Relaxed structures: Zr12NiSi11

A second Ni atom was put on Si sites at different distances from the first, in Ni-doped ZrSi. All runs used one cell of 24 atoms, in which the atoms and the lattice relaxed.

Zr12NiSi11 (Imm2), relaxed in r2SCAN:
{"group": "Imm2", "cell": {"a": 7.487, "b": 11.359, "c": 9.95}, "sites": [["Ni", "2a", 0, 0, 0.8055], ["Si", "2b", 0, 0.5, 0.2973], ["Si", "4c", 0.2415, 0, 0.9477], ["Si", "4d", 0, 0.1675, 0.2962], ["Si", "4d", 0, 0.333, 0.7964], ["Si", "8e", 0.249, 0.1663, 0.4533], ["Zr", "2a", 0, 0, 0.5219], ["Zr", "2b", 0, 0.5, 0.0201], ["Zr", "4c", 0.2497, 0.5, 0.73], ["Zr", "4d", 0, 0.1684, 0.0215], ["Zr", "4d", 0, 0.3352, 0.5177], ["Zr", "8e", 0.2464, 0.1646, 0.7307]]}

Zr12NiSi11 (Imm2), relaxed in PBEsol:
{"group": "Imm2", "cell": {"a": 7.449, "b": 11.248, "c": 9.879}, "sites": [["Ni", "2a", 0, 0, 0.8045], ["Si", "2b", 0, 0.5, 0.2964], ["Si", "4c", 0.2416, 0, 0.9484], ["Si", "4d", 0, 0.1674, 0.2956], ["Si", "4d", 0, 0.333, 0.7957], ["Si", "8e", 0.2489, 0.1662, 0.454], ["Zr", "2a", 0, 0, 0.5226], ["Zr", "2b", 0, 0.5, 0.02], ["Zr", "4c", 0.2497, 0.5, 0.7299], ["Zr", "4d", 0, 0.1684, 0.0213], ["Zr", "4d", 0, 0.3354, 0.5179], ["Zr", "8e", 0.2466, 0.1647, 0.7307]]}

Zr6NiSi5 (C2/m), close pair, relaxed in r2SCAN:
{"group": "C2/m", "cell": {"a": 12.42, "b": 11.364, "c": 7.499, "beta": 126.93}, "sites": [["Ni", "4i", 0.0761, 0, 0.2048], ["Si", "4i", 0.0742, 0, 0.7059], ["Si", "8j", 0.0785, 0.3333, 0.2047], ["Si", "8j", 0.0801, 0.3323, 0.7049], ["Zr", "4i", 0.1446, 0.5, 0.0201], ["Zr", "4i", 0.1479, 0.5, 0.5227], ["Zr", "8j", 0.142, 0.1623, 0.0227], ["Zr", "8j", 0.1431, 0.1636, 0.5164]]}

Zr6NiSi5 (C2/m), close pair, relaxed in PBEsol:
{"group": "C2/m", "cell": {"a": 12.348, "b": 11.241, "c": 7.464, "beta": 127.03}, "sites": [["Ni", "4i", 0.0761, 0, 0.2044], ["Si", "4i", 0.0747, 0, 0.706], ["Si", "8j", 0.079, 0.3334, 0.2051], ["Si", "8j", 0.0805, 0.3324, 0.7053], ["Zr", "4i", 0.145, 0.5, 0.0205], ["Zr", "4i", 0.1484, 0.5, 0.5232], ["Zr", "8j", 0.1423, 0.1626, 0.0225], ["Zr", "8j", 0.1434, 0.1638, 0.517]]}

Zr6NiSi5 (Amm2), middle pair, relaxed in r2SCAN:
{"group": "Amm2", "cell": {"a": 3.727, "b": 11.344, "c": 10.001}, "sites": [["Ni", "2b", 0.5, 0, 0.0981], ["Si", "2a", 0, 0, 0.2393], ["Si", "4d", 0, 0.1669, 0.7445], ["Si", "4e", 0.5, 0.169, 0.5871], ["Zr", "2a", 0, 0, 0.5224], ["Zr", "2b", 0.5, 0, 0.811], ["Zr", "4d", 0, 0.1585, 0.0215], ["Zr", "4e", 0.5, 0.1657, 0.3115]]}

Zr6NiSi5 (Amm2), middle pair, relaxed in PBEsol:
{"group": "Amm2", "cell": {"a": 3.713, "b": 11.207, "c": 9.934}, "sites": [["Ni", "2b", 0.5, 0, 0.0973], ["Si", "2a", 0, 0, 0.2401], ["Si", "4d", 0, 0.1669, 0.745], ["Si", "4e", 0.5, 0.1693, 0.5866], ["Zr", "2a", 0, 0, 0.5223], ["Zr", "2b", 0.5, 0, 0.8112], ["Zr", "4d", 0, 0.1585, 0.0211], ["Zr", "4e", 0.5, 0.1657, 0.3118]]}

Zr6NiSi5 (P-1), far pair, relaxed in r2SCAN:
{"group": "P-1", "cell": {"a": 7.462, "b": 8.424, "c": 8.435, "alpha": 72.17, "beta": 63.88, "gamma": 63.87}, "sites": [["Ni", "2i", 0.042, 0.7597, 0.9044], ["Si", "2i", 0.1247, 0.5788, 0.4202], ["Si", "2i", 0.2009, 0.0926, 0.2382], ["Si", "2i", 0.2837, 0.9064, 0.7595], ["Si", "2i", 0.3746, 0.4206, 0.5791], ["Si", "2i", 0.4569, 0.2458, 0.0877], ["Zr", "2i", 0.0395, 0.478, 0.1838], ["Zr", "2i", 0.1235, 0.8505, 0.1401], ["Zr", "2i", 0.2099, 0.8118, 0.5187], ["Zr", "2i", 0.2937, 0.1884, 0.4743], ["Zr", "2i", 0.3729, 0.1416, 0.8569], ["Zr", "2i", 0.4539, 0.5252, 0.8114]]}

Zr6NiSi5 (P-1), far pair, relaxed in PBEsol:
{"group": "P-1", "cell": {"a": 7.425, "b": 8.354, "c": 8.366, "alpha": 72.28, "beta": 63.77, "gamma": 63.78}, "sites": [["Ni", "2i", 0.0421, 0.759, 0.9049], ["Si", "2i", 0.1247, 0.5791, 0.4198], ["Si", "2i", 0.2012, 0.0919, 0.2388], ["Si", "2i", 0.2839, 0.9072, 0.7588], ["Si", "2i", 0.3745, 0.4202, 0.5797], ["Si", "2i", 0.4569, 0.2464, 0.087], ["Zr", "2i", 0.0396, 0.4788, 0.1833], ["Zr", "2i", 0.1237, 0.8503, 0.1404], ["Zr", "2i", 0.2098, 0.8118, 0.5187], ["Zr", "2i", 0.2937, 0.1881, 0.4745], ["Zr", "2i", 0.3731, 0.1417, 0.8565], ["Zr", "2i", 0.4542, 0.5249, 0.8115]]}
